Cd3HgS3Te (P3m1)

This crystal was derived from Cd3ZnS3Te (P3m1; itself made from CdS by substitution) by replacing Zn by Hg.

How was it computed?
Structure relaxed by r2SCAN in our DFT code. Also run on that structure: the hybrid HSE06 (VASP). Relaxed separately: PBEsol (our DFT code).

Computing times, on virtual CPUs of a shared AMD EPYC server
Method | k-points | One run
r2SCAN (our DFT code) | 7×7×2 | 48 s on 1 CPU
PBEsol (our DFT code) | 7×7×2 | 24 s on 1 CPU
TPSS (VASP) | 7×7×2 | not given
SCAN+rVV10 (VASP) | 7×7×2 | not given
HSE06 (VASP) | 4×4×1 | not given
HISS (our DFT code) | 5×5×2 | 64 s on 2 CPUs
One run is the wall time to compute the 8-atom cell from scratch, at fixed geometry with those k-points, plus any analysis of its bands, orbitals and charges, which differs between methods. Semilocal runs correct the energies, forces and stresses of HISS (our DFT code) for a coarse k-mesh, and a single run's time leaves them out.

Spin-orbit coupling is left out of the properties listed below, though the crystal holds Hg and Te. The formation energy's elemental references include the S8 molecule.

Where are the atoms?
The crystal is trigonal (P3m1). Its primitive cell in extended XYZ format, in Å:
8
Lattice="2.1429 3.7116 0 -4.2858 0 0 0 0 13.9997" pbc="T T T"
S 0 2.474 5.972
S -2.143 1.237 2.684
S 0 2.474 13.321
Hg -2.143 1.237 0.101
Cd 0 2.474 3.413
Cd 0 2.474 10.787
Cd -2.143 1.237 6.717
Te -2.143 1.237 9.56

Hg has 4 S at 2.58 to 2.59 Å.

What is known of its stability?
At 0 K, r2SCAN finds no imaginary vibration at the zone centre.

What does the calculation predict?
Property | Method and value
Band gap (eV) | r2SCAN gives 0.00, HSE06 gives 0.25, PBEsol gives 0.00
Formation energy (eV/atom) | r2SCAN gives −0.575, PBEsol gives −0.433
Volume per atom (Å³) | r2SCAN gives 27.84, PBEsol gives 27.04
Bulk modulus (GPa) | PBEsol gives 54
Shear modulus (GPa) | PBEsol gives 15
Debye temperature from elasticity (K) | PBEsol gives 178

It has no band gap in r2SCAN. The hybrid HISS in our DFT code disagrees on the band gap, giving 0.63 eV. The force field Stillinger-Weber disagrees on the Debye temperature from elasticity, giving 246 K.